CsKNaAlH6 (F-43m)

This crystal was derived from Cs2NaAlH6 (Fm-3m) by replacing 50% of the Cs by K in an ordered pattern.

VASP relaxed the cell in PBEsol, with PBE PAW potentials (H, Na_pv, Al, K_sv, Cs_sv), a 520 eV cutoff, Gaussian smearing of 0.02 eV. That geometry also served for G0W0@PBEsol (VASP). A copy was also relaxed with the machine-learned potential PET-OMat-S.

Computing times, on virtual CPUs of a shared server
Method | k-points | One run
PBEsol (VASP) | 6×6×6 | not given
r2SCAN (GPAW) | 6×6×6 | 1.9 min on 2 CPUs
HSE06@PBE (GPAW) | 3×3×3 | 55 s on 2 CPUs
G0W0@PBEsol (VASP) | 3×3×3 | not given
PET-OMat-S | n/a | under 1 s on 1 CPU
One run is the wall time to compute the 10-atom cell from scratch, at fixed geometry with those k-points, plus any analysis of its bands, orbitals and charges, which differs between methods.

The G0W0@PBEsol k-mesh misses a band edge, which was reached by a step of 0.14 eV along the PBEsol bands.

Property | PBEsol | G0W0@PBEsol | PET-OMat-S
Band gap (eV) | 2.14 | 4.36 | n/a
Formation energy (eV/atom) | −0.271 | n/a | −0.250
Volume per atom (Å³) | 14.14 | n/a | 14.90
Mean static permittivity | 9.3 | n/a | n/a
Bulk modulus (GPa) | 28 | n/a | 26

In PBEsol the gap is indirect; the valence edge is mainly H s; the conduction edge is mainly Al s and Na s.

At 0 K, PBEsol finds no imaginary vibration at the zone centre. Its PBEsol energy of mixing from Cs2NaAlH6 and K2NaAlH6 in the Fm-3m structure is +9 meV/atom.

The crystal is cubic (F-43m). Its primitive cell in POSCAR format:
CsKNaAlH6
1.0
0 4.1353 4.1353
4.1353 0 4.1353
4.1353 4.1353 0
H Na Al K Cs
6 1 1 1 1
Direct
0.2159 0.7841 0.7841
0.2159 0.7841 0.2159
0.7841 0.2159 0.7841
0.7841 0.7841 0.2159
0.2159 0.2159 0.7841
0.7841 0.2159 0.2159
0.5 0.5 0.5
0 0 0
0.25 0.25 0.25
0.75 0.75 0.75